Relaxed structures: InTe

The amount of I in a sheet of InTe was varied, by putting it in place of one Te atom in cells of 36, 16 and 8 atoms. In each cell the atoms and the in-plane lattice relaxed.

A sheet of InTe, relaxed in PBE (VASP):
4
Lattice="4.3829 0 0 -2.1914 3.7957 0 0 0 18.5922" pbc="T T F"
Te 0 2.53 6.499
In 2.191 1.265 7.885
In 2.191 1.265 10.707
Te 0 2.53 12.093

I substituting for Te in a sheet of InTe, 5.56% I, relaxed in PBE (VASP):
36
Lattice="13.2646 0 0 -6.6323 11.4875 0 0 0 18.5922" pbc="T T F"
Te 0 2.553 6.526
Te 4.454 2.568 6.502
Te 8.81 2.568 6.502
Te -2.24 6.403 6.502
Te 2.24 6.403 6.502
Te 6.632 6.382 6.523
Te -4.418 10.175 6.502
Te 4.418 10.175 6.502
Te 0 10.211 6.551
In 2.237 1.261 7.801
In 11.027 1.261 7.801
In 0 5.136 7.801
In 6.632 1.28 7.905
In 4.427 5.109 7.887
In 8.838 5.109 7.887
In -2.214 8.933 7.905
In 2.214 8.933 7.905
In 6.632 8.929 7.887
In 2.421 1.155 10.644
In 10.844 1.155 10.644
In 0 5.348 10.644
In 6.632 1.279 10.744
In 4.43 5.11 10.722
In 8.834 5.11 10.722
In -2.213 8.934 10.744
In 2.213 8.934 10.744
In 6.632 8.925 10.722
I 0 2.553 11.938
Te 4.437 2.569 12.131
Te 8.828 2.569 12.131
Te -2.232 6.387 12.131
Te 2.232 6.387 12.131
Te 6.632 6.382 12.105
Te -4.428 10.19 12.131
Te 0 10.211 12.108
Te 4.428 10.19 12.131

I substituting for Te in a sheet of InTe, 12.5% I, spin-polarized, relaxed in PBE (VASP):
16
Lattice="8.8723 0 0 -4.4361 7.6836 0 0 0 18.5922" pbc="T T F"
Te 0 2.561 6.495
Te 4.436 2.592 6.493
Te -2.244 6.388 6.493
Te 2.244 6.388 6.493
In 2.223 1.277 7.822
In 6.649 1.277 7.822
In 0 5.129 7.822
In 4.436 5.122 7.904
In 2.344 1.208 10.684
In 6.528 1.208 10.684
In 0 5.268 10.684
In 4.436 5.122 10.75
Te 4.436 2.559 12.143
Te -2.216 6.404 12.143
Te 2.216 6.404 12.143
I 0 2.561 12.163

I substituting for Te in a sheet of InTe, 25% I, relaxed in PBE (VASP):
8
Lattice="0 7.8974 0 -4.451 0 0 0 0 18.5922" pbc="T T F"
Te 0 2.636 6.402
Te -2.226 6.415 6.529
In -2.226 1.257 7.745
In 0 5.114 7.807
In 0 5.422 10.651
In -2.226 1.315 10.761
Te -2.226 6.514 12.122
I 0 2.917 12.351
